Relaxed structures: SnGeSi

One point defect at a time was put into SnGeSi: Si vacancy (next to 3 Ge and 1 Sn); Ge vacancy (next to 1 Ge and 3 Sn). The perfect cell has 24 atoms. Its lattice was held, and the atoms relaxed.

SnGeSi (P3m1), relaxed in MS2 (VASP):
{"group": "P3m1", "cell": {"a": 4.167, "c": 10.263}, "sites": [["Ge", "1a", 0, 0, 0.0125], ["Ge", "1a", 0, 0, 0.2524], ["Si", "1b", "1/3", "2/3", 0.3229], ["Si", "1c", "2/3", "1/3", 0.6661], ["Sn", "1b", "1/3", "2/3", 0.5772], ["Sn", "1c", "2/3", "1/3", 0.919]]}

A neutral Si vacancy (next to 3 Ge and 1 Sn) in SnGeSi (P3m1), 24-atom cell, relaxed in r2SCAN (VASP):
{"group": "P3m1", "cell": {"a": 8.346, "c": 10.241}, "sites": [["Ge", "1b", "1/3", "2/3", 0.7533], ["Ge", "1b", "1/3", "2/3", 0.9966], ["Ge", "3d", 0.3315, 0.1658, 0.9784], ["Ge", "3d", 0.3544, 0.1772, 0.7395], ["Si", "1c", "2/3", "1/3", 0.3347], ["Si", "3d", 0.0035, 0.5017, 0.6705], ["Si", "3d", 0.1576, 0.3153, 0.3406], ["Sn", "1a", 0, 0, 0.4734], ["Sn", "1c", "2/3", "1/3", 0.0791], ["Sn", "3d", 0.0049, 0.5024, 0.4155], ["Sn", "3d", 0.1637, 0.3275, 0.0841]]}

A neutral Si vacancy (next to 3 Ge and 1 Sn) in SnGeSi (P3m1), 24-atom cell, relaxed in PBE (VASP):
{"group": "P3m1", "cell": {"a": 8.429, "c": 10.364}, "sites": [["Ge", "1b", "1/3", "2/3", 0.7527], ["Ge", "1b", "1/3", "2/3", 0.9963], ["Ge", "3d", 0.3325, 0.1663, 0.9794], ["Ge", "3d", 0.3603, 0.1801, 0.7403], ["Si", "1c", "2/3", "1/3", 0.3361], ["Si", "3d", 0.0046, 0.5023, 0.6687], ["Si", "3d", 0.1568, 0.3136, 0.3403], ["Sn", "1a", 0, 0, 0.4747], ["Sn", "1c", "2/3", "1/3", 0.0815], ["Sn", "3d", 0.0057, 0.5029, 0.414], ["Sn", "3d", 0.1639, 0.3278, 0.0845]]}

A neutral Si vacancy (next to 3 Ge and 1 Sn) in SnGeSi (P3m1), 24-atom cell, relaxed in MS2 (VASP):
{"group": "P3m1", "cell": {"a": 8.334, "c": 10.263}, "sites": [["Ge", "1b", "1/3", "2/3", 0.7544], ["Ge", "1b", "1/3", "2/3", 0.9991], ["Ge", "3d", 0.3303, 0.1651, 0.9768], ["Ge", "3d", 0.351, 0.1755, 0.7372], ["Si", "1c", "2/3", "1/3", 0.3328], ["Si", "3d", 0.0042, 0.5021, 0.67], ["Si", "3d", 0.1564, 0.3127, 0.3422], ["Sn", "1a", 0, 0, 0.4808], ["Sn", "1c", "2/3", "1/3", 0.0763], ["Sn", "3d", 0.005, 0.5025, 0.4151], ["Sn", "3d", 0.1629, 0.3259, 0.0853]]}

A neutral Ge vacancy (next to 1 Ge and 3 Sn) in SnGeSi (P3m1), 24-atom cell, relaxed in r2SCAN (VASP):
{"group": "P3m1", "cell": {"a": 8.346, "c": 10.241}, "sites": [["Ge", "1a", 0, 0, 0.7639], ["Ge", "3d", 0.0008, 0.5004, 0.7474], ["Ge", "3d", 0.5012, 0.0023, 0.9887], ["Si", "1b", "1/3", "2/3", 0.3378], ["Si", "1c", "2/3", "1/3", 0.6748], ["Si", "3d", 0.1649, 0.3298, 0.6819], ["Si", "3d", 0.3305, 0.1652, 0.3299], ["Sn", "1b", "1/3", "2/3", 0.0816], ["Sn", "1c", "2/3", "1/3", 0.4167], ["Sn", "3d", 0.1652, 0.3305, 0.4246], ["Sn", "3d", 0.3056, 0.1528, 0.0735]]}

A neutral Ge vacancy (next to 1 Ge and 3 Sn) in SnGeSi (P3m1), 24-atom cell, relaxed in PBE (VASP):
{"group": "P3m1", "cell": {"a": 8.429, "c": 10.364}, "sites": [["Ge", "1a", 0, 0, 0.7533], ["Ge", "3d", 0.5002, 0.0005, 0.7494], ["Ge", "3d", 0.5028, 0.0055, 0.9917], ["Si", "1b", "1/3", "2/3", 0.3382], ["Si", "1c", "2/3", "1/3", 0.6735], ["Si", "3d", 0.1665, 0.3329, 0.6821], ["Si", "3d", 0.3301, 0.1651, 0.3295], ["Sn", "1b", "1/3", "2/3", 0.0812], ["Sn", "1c", "2/3", "1/3", 0.4154], ["Sn", "3d", 0.165, 0.33, 0.4246], ["Sn", "3d", 0.2943, 0.1471, 0.0731]]}

A neutral Ge vacancy (next to 1 Ge and 3 Sn) in SnGeSi (P3m1), 24-atom cell, relaxed in MS2 (VASP):
{"group": "P3m1", "cell": {"a": 8.334, "c": 10.263}, "sites": [["Ge", "1a", 0, 0, 0.7632], ["Ge", "3d", 0.5001, 0.0002, 0.7489], ["Ge", "3d", 0.5024, 0.0047, 0.9906], ["Si", "1b", "1/3", "2/3", 0.3388], ["Si", "1c", "2/3", "1/3", 0.6731], ["Si", "3d", 0.1655, 0.331, 0.6832], ["Si", "3d", 0.3292, 0.1646, 0.3281], ["Sn", "1b", "1/3", "2/3", 0.0817], ["Sn", "1c", "2/3", "1/3", 0.4139], ["Sn", "3d", 0.1649, 0.3297, 0.4255], ["Sn", "3d", 0.2955, 0.1477, 0.071]]}
